Relaxed structures: BaSrPtGe

In BaSrPtGe, every Ge atom was replaced by Si or Ga. Each began in the structure of BaSrPtGe, and the atoms and the lattice relaxed within its symmetry.

BaSrPtGe (R3m), relaxed in WC (GPAW):
{"group": "R3m", "cell": {"a": 4.42, "c": 24.889}, "sites": [["Ba", "3a", 0, 0, 0.0002], ["Ge", "3a", 0, 0, 0.5823], ["Pt", "3a", 0, 0, 0.248], ["Sr", "3a", 0, 0, 0.8378]]}

BaSrPtGe (R3m), relaxed in SCAN (VASP):
{"group": "R3m", "cell": {"a": 4.393, "c": 25.497}, "sites": [["Ba", "3a", 0, 0, 0.0006], ["Ge", "3a", 0, 0, 0.4183], ["Pt", "3a", 0, 0, 0.7511], ["Sr", "3a", 0, 0, 0.1617]]}

BaSrPtGe (R3m), relaxed in OFR2 (VASP):
{"group": "R3m", "cell": {"a": 4.407, "c": 25.012}, "sites": [["Ba", "3a", 0, 0, 0.0002], ["Ge", "3a", 0, 0, 0.4181], ["Pt", "3a", 0, 0, 0.751], ["Sr", "3a", 0, 0, 0.1624]]}

BaSrPtGe (R3m), relaxed in HSE06 (our DFT code):
{"group": "R3m", "cell": {"a": 4.475, "c": 25.61}, "sites": [["Ba", "3a", 0, 0, 0.0031], ["Ge", "3a", 0, 0, 0.4181], ["Pt", "3a", 0, 0, 0.7513], ["Sr", "3a", 0, 0, 0.1592]]}

BaSrPtGe (R3m), relaxed in LDA (SIESTA):
{"group": "R3m", "cell": {"a": 4.387, "c": 23.545}, "sites": [["Ba", "3a", 0, 0, 0.0032], ["Ge", "3a", 0, 0, 0.5825], ["Pt", "3a", 0, 0, 0.2476], ["Sr", "3a", 0, 0, 0.835]]}

BaSrPtSi (R3m), relaxed in SCAN (VASP):
{"group": "R3m", "cell": {"a": 4.269, "c": 25.895}, "sites": [["Ba", "3a", 0, 0, 0.9991], ["Pt", "3a", 0, 0, 0.7511], ["Si", "3a", 0, 0, 0.4181], ["Sr", "3a", 0, 0, 0.1633]]}

BaSrPtSi (R3m), relaxed in HSE06 (our DFT code):
{"group": "R3m", "cell": {"a": 4.333, "c": 25.963}, "sites": [["Ba", "3a", 0, 0, 0.9991], ["Pt", "3a", 0, 0, 0.2486], ["Si", "3a", 0, 0, 0.5822], ["Sr", "3a", 0, 0, 0.8384]]}

BaSrPtSi (R3m), relaxed in LDA (SIESTA):
{"group": "R3m", "cell": {"a": 4.233, "c": 24.397}, "sites": [["Ba", "3a", 0, 0, 0.0045], ["Pt", "3a", 0, 0, 0.2481], ["Si", "3a", 0, 0, 0.5825], ["Sr", "3a", 0, 0, 0.8332]]}

BaSrPtGa (R3m), relaxed in PBEsol (our DFT code) (doubtful: two programs disagree under PBEsol):
{"group": "R3m", "cell": {"a": 4.443, "c": 24.239}, "sites": [["Ba", "3a", 0, 0, 0.9985], ["Ga", "3a", 0, 0, 0.4183], ["Pt", "3a", 0, 0, 0.7511], ["Sr", "3a", 0, 0, 0.1637]]}

BaSrPtGa (R3m), relaxed in WC (GPAW):
{"group": "R3m", "cell": {"a": 4.454, "c": 24.273}, "sites": [["Ba", "3a", 0, 0, 0.0025], ["Ga", "3a", 0, 0, 0.5818], ["Pt", "3a", 0, 0, 0.2483], ["Sr", "3a", 0, 0, 0.8357]]}

BaSrPtGa (R3m), relaxed in SCAN (VASP):
{"group": "R3m", "cell": {"a": 4.434, "c": 25.247}, "sites": [["Ba", "3a", 0, 0, 0.9995], ["Ga", "3a", 0, 0, 0.5815], ["Pt", "3a", 0, 0, 0.249], ["Sr", "3a", 0, 0, 0.8382]]}

BaSrPtGa (R3m), relaxed in OFR2 (VASP):
{"group": "R3m", "cell": {"a": 4.442, "c": 24.614}, "sites": [["Ba", "3a", 0, 0, 0.999], ["Ga", "3a", 0, 0, 0.4184], ["Pt", "3a", 0, 0, 0.7508], ["Sr", "3a", 0, 0, 0.1635]]}

BaSrPtGa (R3m), relaxed in HSE06 (our DFT code):
{"group": "R3m", "cell": {"a": 4.482, "c": 25.44}, "sites": [["Ba", "3a", 0, 0, 0.9994], ["Ga", "3a", 0, 0, 0.5818], ["Pt", "3a", 0, 0, 0.249], ["Sr", "3a", 0, 0, 0.8381]]}

BaSrPtGa (R3m), relaxed in LDA (SIESTA) (doubtful: it relaxed to a cell whose proportions differ from the given one's by over 8%):
{"group": "R3m", "cell": {"a": 4.404, "c": 22.953}, "sites": [["Ba", "3a", 0, 0, 0.9944], ["Ga", "3a", 0, 0, 0.4183], ["Pt", "3a", 0, 0, 0.752], ["Sr", "3a", 0, 0, 0.167]]}

BaSrPtSi (R3m), held on the lattice of BaSrPtGe, relaxed in r2SCAN (our DFT code):
{"group": "R3m", "cell": {"a": 4.44, "c": 25.619}, "sites": [["Ba", "3a", 0, 0, 0.0016], ["Pt", "3a", 0, 0, 0.7513], ["Si", "3a", 0, 0, 0.4183], ["Sr", "3a", 0, 0, 0.1605]]}

BaSrPtSi (R3m), held on the lattice of BaSrPtGe, relaxed in PBEsol (our DFT code):
{"group": "R3m", "cell": {"a": 4.414, "c": 24.847}, "sites": [["Ba", "3a", 0, 0, 0.9988], ["Pt", "3a", 0, 0, 0.2486], ["Si", "3a", 0, 0, 0.5821], ["Sr", "3a", 0, 0, 0.8388]]}

BaSrPtSi (R3m), held on the lattice of BaSrPtGe, relaxed in SCAN (VASP):
{"group": "R3m", "cell": {"a": 4.392, "c": 25.509}, "sites": [["Ba", "3a", 0, 0, 0.999], ["Pt", "3a", 0, 0, 0.2488], ["Si", "3a", 0, 0, 0.5817], ["Sr", "3a", 0, 0, 0.8387]]}

BaSrPtSi (R3m), held on the lattice of BaSrPtGe, relaxed in HSE06 (our DFT code):
{"group": "R3m", "cell": {"a": 4.476, "c": 25.597}, "sites": [["Ba", "3a", 0, 0, 0.996], ["Pt", "3a", 0, 0, 0.2487], ["Si", "3a", 0, 0, 0.5819], ["Sr", "3a", 0, 0, 0.8418]]}

BaSrPtSi (R3m), held on the lattice of BaSrPtGe, relaxed in LDA (SIESTA):
{"group": "R3m", "cell": {"a": 4.387, "c": 23.553}, "sites": [["Ba", "3a", 0, 0, 0.0027], ["Pt", "3a", 0, 0, 0.2478], ["Si", "3a", 0, 0, 0.5824], ["Sr", "3a", 0, 0, 0.8354]]}
